Relaxed structures: CoTi2Si2

Films of CoTi2Si2 with (100) faces were cut to different thicknesses. Each has the bulk's composition, and bare surfaces. Indices refer to the conventional cell of the ordered crystal (P4/mbm). The in-plane lattice was held at the bulk's, and all atoms relaxed.

The (100) surface of CoTi2Si2 (P4/mbm), 5.9 Å film, relaxed in r2SCAN:
10
Lattice="5.8961 0 0 0 3.9087 0 0 0 17.8751" pbc="T T F"
Si 4.901 1.954 6.446
Ti 1.551 0 6.738
Co 2.886 1.954 7.566
Si 0.681 1.954 8.188
Ti 4.721 0 8.253
Ti 1.773 0 9.622
Si 3.629 1.954 9.687
Co 5.834 1.954 10.309
Ti 4.499 0 11.137
Si 1.953 1.954 11.429

The (100) surface of CoTi2Si2 (P4/mbm), 5.9 Å film, relaxed in PBEsol:
10
Lattice="5.8814 0 0 0 3.8825 0 0 0 17.8751" pbc="T T F"
Si 4.911 1.941 6.453
Ti 1.509 0 6.745
Co 2.881 1.941 7.556
Si 0.685 1.941 8.207
Ti 4.718 0 8.261
Ti 1.777 0 9.614
Si 3.625 1.941 9.668
Co 5.821 1.941 10.319
Ti 4.45 0 11.13
Si 1.971 1.941 11.422

The (100) surface of CoTi2Si2 (P4/mbm), 8.8 Å film, relaxed in r2SCAN:
15
Lattice="5.8961 0 0 0 3.9087 0 0 0 20.8157" pbc="T T F"
Si 4.921 1.954 6.441
Ti 1.57 0 6.703
Co 2.878 1.954 7.54
Ti 4.821 0 8.241
Si 0.689 1.954 8.204
Ti 1.856 0 9.477
Si 3.791 1.954 9.57
Co 0 1.954 10.408
Si 2.105 1.954 11.246
Ti 4.04 0 11.338
Ti 1.075 0 12.575
Si 5.207 1.954 12.612
Co 3.018 1.954 13.275
Ti 4.327 0 14.113
Si 0.975 1.954 14.374

The (100) surface of CoTi2Si2 (P4/mbm), 8.8 Å film, relaxed in PBEsol:
15
Lattice="5.8814 0 0 0 3.8825 0 0 0 20.8157" pbc="T T F"
Si 4.924 1.941 6.453
Ti 1.54 0 6.716
Co 2.874 1.941 7.542
Si 0.692 1.941 8.222
Ti 4.815 0 8.256
Ti 1.857 0 9.481
Si 3.783 1.941 9.572
Co 0 1.941 10.408
Si 2.099 1.941 11.244
Ti 4.025 0 11.335
Ti 1.066 0 12.56
Si 5.19 1.941 12.594
Co 3.007 1.941 13.274
Ti 4.341 0 14.1
Si 0.957 1.941 14.363

The (100) surface of CoTi2Si2 (P4/mbm), 11.8 Å film, relaxed in r2SCAN:
20
Lattice="5.8961 0 0 0 3.9087 0 0 0 23.7564" pbc="T T F"
Si 4.907 1.954 6.436
Ti 1.58 0 6.69
Co 2.868 1.954 7.543
Ti 4.815 0 8.239
Si 0.678 1.954 8.184
Ti 1.845 0 9.458
Si 3.796 1.954 9.569
Co 0.009 1.954 10.389
Si 2.116 1.954 11.257
Ti 3.919 0 11.355
Ti 0.971 0 12.401
Si 5.064 1.954 12.499
Co 2.957 1.954 13.367
Si 0.848 1.954 14.188
Ti 4.793 0 14.299
Ti 1.867 0 15.517
Si 3.626 1.954 15.573
Co 5.816 1.954 16.214
Ti 4.528 0 17.066
Si 1.959 1.954 17.32

The (100) surface of CoTi2Si2 (P4/mbm), 11.8 Å film, relaxed in PBEsol:
20
Lattice="5.8814 0 0 0 3.8825 0 0 0 23.7564" pbc="T T F"
Si 4.908 1.941 6.451
Ti 1.547 0 6.708
Co 2.864 1.941 7.547
Si 0.68 1.941 8.209
Ti 4.806 0 8.256
Ti 1.846 0 9.465
Si 3.788 1.941 9.574
Co 0.008 1.941 10.396
Si 2.109 1.941 11.258
Ti 3.91 0 11.355
Ti 0.969 0 12.401
Si 5.049 1.941 12.498
Co 2.949 1.941 13.36
Si 0.847 1.941 14.182
Ti 4.787 0 14.292
Ti 1.866 0 15.5
Si 3.621 1.941 15.548
Co 5.805 1.941 16.209
Ti 4.488 0 17.048
Si 1.968 1.941 17.305
